Relaxed structures: HPbOI

In HPbOI, a fraction x of the O atoms was replaced by S. Every composition used one cell of 8 atoms with 2 of these sites, and the atoms and the lattice relaxed.

HPbOI (C2/m), relaxed in optB86b-vdW (VASP):
{"group": "C2/m", "cell": {"a": 12.126, "b": 4.178, "c": 7.811, "beta": 120.21}, "sites": [["H", "4i", 0.1325, 0, 0.5955], ["I", "4i", 0.0686, 0.5, 0.8096], ["O", "4i", 0.2107, 0, 0.5868], ["Pb", "4i", 0.1734, 0, 0.2538]]}

HPbOI (C2/m), relaxed in optPBE-vdW (VASP):
{"group": "C2/m", "cell": {"a": 12.317, "b": 4.261, "c": 7.98, "beta": 119.58}, "sites": [["H", "4i", 0.1347, 0, 0.5955], ["I", "4i", 0.068, 0.5, 0.8104], ["O", "4i", 0.2113, 0, 0.5865], ["Pb", "4i", 0.1742, 0, 0.2578]]}

HPbOI (C2/m), relaxed in LDA (SIESTA):
{"group": "C2/m", "cell": {"a": 11.915, "b": 4.105, "c": 7.532, "beta": 119.82}, "sites": [["H", "4i", 0.1319, 0, 0.6051], ["I", "4i", 0.0692, 0.5, 0.8074], ["O", "4i", 0.2109, 0, 0.5909], ["Pb", "4i", 0.171, 0, 0.246]]}

H2Pb2SOI2 (Cm), relaxed in rVV10 (our DFT code):
{"group": "Cm", "cell": {"a": 13.923, "b": 4.281, "c": 8.167, "beta": 123.94}, "sites": [["H", "2a", 0.1206, 0, 0.644], ["H", "2a", 0.3786, 0.5, 0.4319], ["I", "2a", 0.057, 0.5, 0.8196], ["I", "2a", 0.4136, 0, 0.166], ["O", "2a", 0.3029, 0.5, 0.4143], ["Pb", "2a", 0.2093, 0, 0.2122], ["Pb", "2a", 0.338, 0.5, 0.7551], ["S", "2a", 0.18, 0, 0.5569]]}

H2Pb2SOI2 (Cm), relaxed in optB86b-vdW (VASP):
{"group": "Cm", "cell": {"a": 13.848, "b": 4.224, "c": 8.108, "beta": 124.37}, "sites": [["H", "2a", 0.1269, 0, 0.6553], ["H", "2a", 0.3794, 0.5, 0.4316], ["I", "2a", 0.0559, 0.5, 0.8191], ["I", "2a", 0.4088, 0, 0.1605], ["O", "2a", 0.3029, 0.5, 0.4136], ["Pb", "2a", 0.2084, 0, 0.2122], ["Pb", "2a", 0.3388, 0.5, 0.7529], ["S", "2a", 0.179, 0, 0.5548]]}

H2Pb2SOI2 (Cm), relaxed in optPBE-vdW (VASP):
{"group": "Cm", "cell": {"a": 14.485, "b": 4.289, "c": 8.279, "beta": 124.68}, "sites": [["H", "2a", 0.1321, 0, 0.611], ["H", "2a", 0.378, 0.5, 0.3172], ["I", "2a", 0.0535, 0.5, 0.2824], ["I", "2a", 0.4043, 0, 0.6494], ["O", "2a", 0.3038, 0.5, 0.1918], ["Pb", "2a", 0.213, 0, 0.2173], ["Pb", "2a", 0.3352, 0.5, 0.9238], ["S", "2a", 0.18, 0, 0.8071]]}

HPbSI (C2/m), relaxed in r2SCAN+rVV10 (our DFT code):
{"group": "C2/m", "cell": {"a": 12.106, "b": 4.397, "c": 8.874, "beta": 119.47}, "sites": [["H", "4i", 0.088, 0, 0.6143], ["I", "4i", 0.0816, 0.5, 0.8572], ["Pb", "4i", 0.1803, 0, 0.215], ["S", "4i", 0.1819, 0, 0.5744]]}

HPbSI (C2/m), relaxed in rVV10 (our DFT code):
{"group": "C2/m", "cell": {"a": 12.235, "b": 4.437, "c": 8.987, "beta": 119.33}, "sites": [["H", "4i", 0.0865, 0, 0.6111], ["I", "4i", 0.0806, 0.5, 0.8577], ["Pb", "4i", 0.1793, 0, 0.2146], ["S", "4i", 0.181, 0, 0.573]]}

HPbSI (C2/m), relaxed in optB86b-vdW (VASP):
{"group": "C2/m", "cell": {"a": 12.094, "b": 4.379, "c": 8.864, "beta": 119.57}, "sites": [["H", "4i", 0.0878, 0, 0.6146], ["I", "4i", 0.0816, 0.5, 0.8582], ["Pb", "4i", 0.1759, 0, 0.2132], ["S", "4i", 0.1817, 0, 0.5729]]}

HPbSI (C2/m), relaxed in optPBE-vdW (VASP):
{"group": "C2/m", "cell": {"a": 12.385, "b": 4.461, "c": 9.092, "beta": 118.91}, "sites": [["H", "4i", 0.0884, 0, 0.6124], ["I", "4i", 0.0818, 0.5, 0.8606], ["Pb", "4i", 0.1868, 0, 0.2135], ["S", "4i", 0.1819, 0, 0.5755]]}

HPbSI (C2/m), relaxed in LDA (SIESTA):
{"group": "C2/m", "cell": {"a": 11.804, "b": 4.275, "c": 8.661, "beta": 120.05}, "sites": [["H", "4i", 0.0825, 0, 0.6172], ["I", "4i", 0.0813, 0.5, 0.8569], ["Pb", "4i", 0.1706, 0, 0.2122], ["S", "4i", 0.1782, 0, 0.569]]}
